Relaxed structures: Pb3WO6

In Pb3WO6 at 3 GPa, every Pb atom was replaced by Ca or Sr. Each began in the structure of Pb3WO6, and the atoms and the lattice relaxed at 3 GPa within its symmetry.

Pb3WO6 (Fm-3m), at 3 GPa, relaxed in LDA (GPAW):
{"group": "Fm-3m", "cell": {"a": 8.4}, "sites": [["O", "24e", 0, 0, 0.2245], ["Pb", "4b", 0, 0, 0.5], ["Pb", "8c", 0.25, 0.25, 0.25], ["W", "4a", 0, 0, 0]]}

Ca3WO6 (Fm-3m), at 3 GPa, relaxed in r2SCAN (VASP):
{"group": "Fm-3m", "cell": {"a": 8.14}, "sites": [["Ca", "4b", 0, 0, 0.5], ["Ca", "8c", 0.25, 0.25, 0.25], ["O", "24e", 0, 0, 0.2336], ["W", "4a", 0, 0, 0]]}

Ca3WO6 (Fm-3m), at 3 GPa, relaxed in PBEsol (ABINIT):
{"group": "Fm-3m", "cell": {"a": 8.084}, "sites": [["Ca", "4b", 0, 0, 0.5], ["Ca", "8c", 0.25, 0.25, 0.25], ["O", "24e", 0, 0, 0.2342], ["W", "4a", 0, 0, 0]]}

Ca3WO6 (Fm-3m), at 3 GPa, relaxed in LDA (GPAW):
{"group": "Fm-3m", "cell": {"a": 8.01}, "sites": [["Ca", "4b", 0, 0, 0.5], ["Ca", "8c", 0.25, 0.25, 0.25], ["O", "24e", 0, 0, 0.2343], ["W", "4a", 0, 0, 0]]}

Sr3WO6 (Fm-3m), at 3 GPa, relaxed in r2SCAN (VASP):
{"group": "Fm-3m", "cell": {"a": 8.453}, "sites": [["O", "24e", 0, 0, 0.226], ["Sr", "4b", 0, 0, 0.5], ["Sr", "8c", 0.25, 0.25, 0.25], ["W", "4a", 0, 0, 0]]}

Sr3WO6 (Fm-3m), at 3 GPa, relaxed in PBEsol (ABINIT):
{"group": "Fm-3m", "cell": {"a": 8.389}, "sites": [["O", "24e", 0, 0, 0.2266], ["Sr", "4b", 0, 0, 0.5], ["Sr", "8c", 0.25, 0.25, 0.25], ["W", "4a", 0, 0, 0]]}

Sr3WO6 (Fm-3m), at 3 GPa, relaxed in LDA (GPAW):
{"group": "Fm-3m", "cell": {"a": 8.319}, "sites": [["O", "24e", 0, 0, 0.2266], ["Sr", "4b", 0, 0, 0.5], ["Sr", "8c", 0.25, 0.25, 0.25], ["W", "4a", 0, 0, 0]]}
